Relaxed structures: Mo2CrMn3

In Mo2CrMn3, one Mo atom in 8 was replaced by V or W. All runs used one cell of 24 atoms, in which the atoms and the lattice relaxed.

Mo2CrMn3 (R-3m), relaxed in r2SCAN+rVV10:
{"group": "R-3m", "cell": {"a": 4.728, "c": 11.38}, "sites": [["Cr", "3a", 0, 0, 0], ["Mn", "9d", 0, 0.5, 0.5], ["Mo", "6c", 0, 0, 0.3733]]}

V substituting for Mo in Mo2CrMn3 (R-3m), 1 in 8, spin-polarized, relaxed in r2SCAN (doubtful):
{"group": "R3m", "cell": {"a": 9.777, "c": 11.427}, "sites": [["Cr", "3a", 0, 0, 0.0008], ["Cr", "9b", 0.0005, 0.5002, 0], ["Mn", "9b", 0.083, 0.1661, 0.1689], ["Mn", "9b", 0.1667, 0.0834, 0.8333], ["Mn", "18c", 0.0837, 0.4168, 0.1656], ["Mo", "3a", 0, 0, 0.6205], ["Mo", "9b", 0.1668, 0.3337, 0.7085], ["Mo", "9b", 0.1674, 0.3349, 0.9583], ["V", "3a", 0, 0, 0.3785]]}

V substituting for Mo in Mo2CrMn3 (R-3m), 1 in 8, spin-polarized, relaxed in PBEsol:
{"group": "R3m", "cell": {"a": 9.417, "c": 11.329}, "sites": [["Cr", "3a", 0, 0, 0.9991], ["Cr", "9b", 0.0013, 0.5006, 0.0003], ["Mn", "9b", 0.0826, 0.1652, 0.1676], ["Mn", "9b", 0.1667, 0.0833, 0.8334], ["Mn", "18c", 0.0003, 0.2492, 0.4993], ["Mo", "3a", 0, 0, 0.625], ["Mo", "9b", 0.0002, 0.5001, 0.3742], ["Mo", "9b", 0.1674, 0.3348, 0.96], ["V", "3a", 0, 0, 0.3737]]}

V substituting for Mo in Mo2CrMn3 (R-3m), 1 in 8, spin-polarized, relaxed in r2SCAN+rVV10 (doubtful):
{"group": "R3m", "cell": {"a": 9.737, "c": 11.384}, "sites": [["Cr", "3a", 0, 0, 0.0007], ["Cr", "9b", 0.0006, 0.5003, 0], ["Mn", "9b", 0.0831, 0.1661, 0.1689], ["Mn", "9b", 0.1667, 0.0833, 0.8332], ["Mn", "18c", 0.0837, 0.4168, 0.1656], ["Mo", "3a", 0, 0, 0.6204], ["Mo", "9b", 0.1668, 0.3336, 0.7086], ["Mo", "9b", 0.1674, 0.3348, 0.9584], ["V", "3a", 0, 0, 0.3781]]}

W substituting for Mo in Mo2CrMn3 (R-3m), 1 in 8, spin-polarized, relaxed in r2SCAN (doubtful):
{"group": "R3m", "cell": {"a": 9.787, "c": 11.458}, "sites": [["Cr", "3a", 0, 0, 0.0001], ["Cr", "9b", 0.1667, 0.3334, 0.3334], ["Mn", "9b", 0.0833, 0.1666, 0.167], ["Mn", "9b", 0.1666, 0.0833, 0.8334], ["Mn", "18c", 0.0835, 0.4167, 0.1665], ["Mo", "3a", 0, 0, 0.6235], ["Mo", "9b", 0.1667, 0.3334, 0.7087], ["Mo", "9b", 0.1671, 0.3341, 0.9581], ["W", "3a", 0, 0, 0.3763]]}

W substituting for Mo in Mo2CrMn3 (R-3m), 1 in 8, spin-polarized, relaxed in PBEsol:
{"group": "R3m", "cell": {"a": 9.434, "c": 11.354}, "sites": [["Cr", "3a", 0, 0, 0.9998], ["Cr", "9b", 0.1669, 0.3338, 0.3333], ["Mn", "9b", 0.0832, 0.1665, 0.1666], ["Mn", "9b", 0.1669, 0.0834, 0.8334], ["Mn", "18c", 0.0002, 0.2502, 0.4999], ["Mo", "3a", 0, 0, 0.6268], ["Mo", "9b", 0.0001, 0.5, 0.6262], ["Mo", "9b", 0.1667, 0.3335, 0.7072], ["W", "3a", 0, 0, 0.3742]]}

W substituting for Mo in Mo2CrMn3 (R-3m), 1 in 8, spin-polarized, relaxed in r2SCAN+rVV10 (doubtful):
{"group": "R3m", "cell": {"a": 9.746, "c": 11.415}, "sites": [["Cr", "3a", 0, 0, 0.0001], ["Cr", "9b", 0.1667, 0.3334, 0.3334], ["Mn", "9b", 0.0833, 0.1666, 0.1669], ["Mn", "9b", 0.1666, 0.0833, 0.8334], ["Mn", "18c", 0.0835, 0.4168, 0.1665], ["Mo", "3a", 0, 0, 0.6236], ["Mo", "9b", 0.1667, 0.3334, 0.7088], ["Mo", "9b", 0.167, 0.334, 0.958], ["W", "3a", 0, 0, 0.3762]]}
